Relaxed structures: CsErS2

Biaxial strain was applied to CsErS2 in the (0001) plane. Positive strain is tensile. The atoms and the rest of the lattice relaxed, so that the only stress is the imposed one.

CsErS2 (R-3m), -2.4% biaxial strain in the (0001) plane, spin-polarized, relaxed in PBEsol (our DFT code):
{"group": "R-3m", "cell": {"a": 3.942, "c": 23.868}, "sites": [["Cs", "3a", 0, 0, 0], ["Er", "3b", 0, 0, 0.5], ["S", "6c", 0, 0, 0.2276]]}

CsErS2 (R-3m), -2.4% biaxial strain in the (0001) plane, spin-polarized, relaxed in r2SCAN (VASP):
{"group": "R-3m", "cell": {"a": 3.966, "c": 24.38}, "sites": [["Cs", "3a", 0, 0, 0], ["Er", "3b", 0, 0, 0.5], ["S", "6c", 0, 0, 0.2272]]}

CsErS2 (R-3m), -1.2% biaxial strain in the (0001) plane, spin-polarized, relaxed in PBEsol (our DFT code):
{"group": "R-3m", "cell": {"a": 3.99, "c": 23.704}, "sites": [["Cs", "3a", 0, 0, 0], ["Er", "3b", 0, 0, 0.5], ["S", "6c", 0, 0, 0.2271]]}

CsErS2 (R-3m), -1.2% biaxial strain in the (0001) plane, spin-polarized, relaxed in r2SCAN (VASP):
{"group": "R-3m", "cell": {"a": 4.015, "c": 24.22}, "sites": [["Cs", "3a", 0, 0, 0], ["Er", "3b", 0, 0, 0.5], ["S", "6c", 0, 0, 0.2268]]}

CsErS2 (R-3m), +1.2% biaxial strain in the (0001) plane, spin-polarized, relaxed in PBEsol (our DFT code):
{"group": "R-3m", "cell": {"a": 4.087, "c": 23.368}, "sites": [["Cs", "3a", 0, 0, 0], ["Er", "3b", 0, 0, 0.5], ["S", "6c", 0, 0, 0.2262]]}

CsErS2 (R-3m), +1.2% biaxial strain in the (0001) plane, spin-polarized, relaxed in r2SCAN (VASP):
{"group": "R-3m", "cell": {"a": 4.113, "c": 23.96}, "sites": [["Cs", "3a", 0, 0, 0], ["Er", "3b", 0, 0, 0.5], ["S", "6c", 0, 0, 0.2261]]}

CsErS2 (R-3m), +2.4% biaxial strain in the (0001) plane, spin-polarized, relaxed in PBEsol (our DFT code):
{"group": "R-3m", "cell": {"a": 4.136, "c": 23.197}, "sites": [["Cs", "3a", 0, 0, 0], ["Er", "3b", 0, 0, 0.5], ["S", "6c", 0, 0, 0.2258]]}

CsErS2 (R-3m), +2.4% biaxial strain in the (0001) plane, spin-polarized, relaxed in r2SCAN (VASP):
{"group": "R-3m", "cell": {"a": 4.161, "c": 23.777}, "sites": [["Cs", "3a", 0, 0, 0], ["Er", "3b", 0, 0, 0.5], ["S", "6c", 0, 0, 0.2257]]}

CsErS2 (R-3m), +2.4% biaxial strain in the (0001) plane, other dimensions held, spin-polarized, relaxed in PBEsol (our DFT code):
{"group": "R-3m", "cell": {"a": 4.136, "c": 23.538}, "sites": [["Cs", "3a", 0, 0, 0], ["Er", "3b", 0, 0, 0.5], ["S", "6c", 0, 0, 0.2255]]}

CsErS2 (R-3m), +2.4% biaxial strain in the (0001) plane, other dimensions held, spin-polarized, relaxed in r2SCAN (VASP):
{"group": "R-3m", "cell": {"a": 4.161, "c": 24.072}, "sites": [["Cs", "3a", 0, 0, 0], ["Er", "3b", 0, 0, 0.5], ["S", "6c", 0, 0, 0.2254]]}
